Relaxed structures: BaLaTe2

In BaLaTe2, every La atom was replaced by Y or Lu. Each began in the structure of BaLaTe2, and the atoms and the lattice relaxed within its symmetry.

BaLaTe2 (R-3m), relaxed in LDA (VASP):
{"group": "R-3m", "cell": {"a": 4.609, "c": 23.213}, "sites": [["Ba", "3a", 0, 0, 0], ["La", "3b", 0, 0, 0.5], ["Te", "6c", 0, 0, 0.2436]]}

BaYTe2 (R-3m), relaxed in PBEsol (our DFT code):
{"group": "R-3m", "cell": {"a": 4.493, "c": 23.086}, "sites": [["Ba", "3a", 0, 0, 0], ["Te", "6c", 0, 0, 0.239], ["Y", "3b", 0, 0, 0.5]]}

BaYTe2 (R-3m), relaxed in LDA (VASP):
{"group": "R-3m", "cell": {"a": 4.455, "c": 22.927}, "sites": [["Ba", "3a", 0, 0, 0], ["Te", "6c", 0, 0, 0.2391], ["Y", "3b", 0, 0, 0.5]]}

BaLuTe2 (R-3m), relaxed in PBEsol (our DFT code):
{"group": "R-3m", "cell": {"a": 4.433, "c": 22.974}, "sites": [["Ba", "3a", 0, 0, 0], ["Lu", "3b", 0, 0, 0.5], ["Te", "6c", 0, 0, 0.2369]]}

BaLuTe2 (R-3m), relaxed in LDA (VASP):
{"group": "R-3m", "cell": {"a": 4.393, "c": 22.826}, "sites": [["Ba", "3a", 0, 0, 0], ["Lu", "3b", 0, 0, 0.5], ["Te", "6c", 0, 0, 0.237]]}

BaLuTe2 (R-3m), held on the lattice of BaLaTe2, relaxed in r2SCAN (our DFT code):
{"group": "R-3m", "cell": {"a": 4.728, "c": 23.767}, "sites": [["Ba", "3a", 0, 0, 0], ["Lu", "3b", 0, 0, 0.5], ["Te", "6c", 0, 0, 0.2349]]}

BaLuTe2 (R-3m), held on the lattice of BaLaTe2, relaxed in PBEsol (our DFT code):
{"group": "R-3m", "cell": {"a": 4.645, "c": 23.393}, "sites": [["Ba", "3a", 0, 0, 0], ["Lu", "3b", 0, 0, 0.5], ["Te", "6c", 0, 0, 0.2354]]}

BaLuTe2 (R-3m), held on the lattice of BaLaTe2, relaxed in LDA (VASP):
{"group": "R-3m", "cell": {"a": 4.609, "c": 23.212}, "sites": [["Ba", "3a", 0, 0, 0], ["Lu", "3b", 0, 0, 0.5], ["Te", "6c", 0, 0, 0.2356]]}
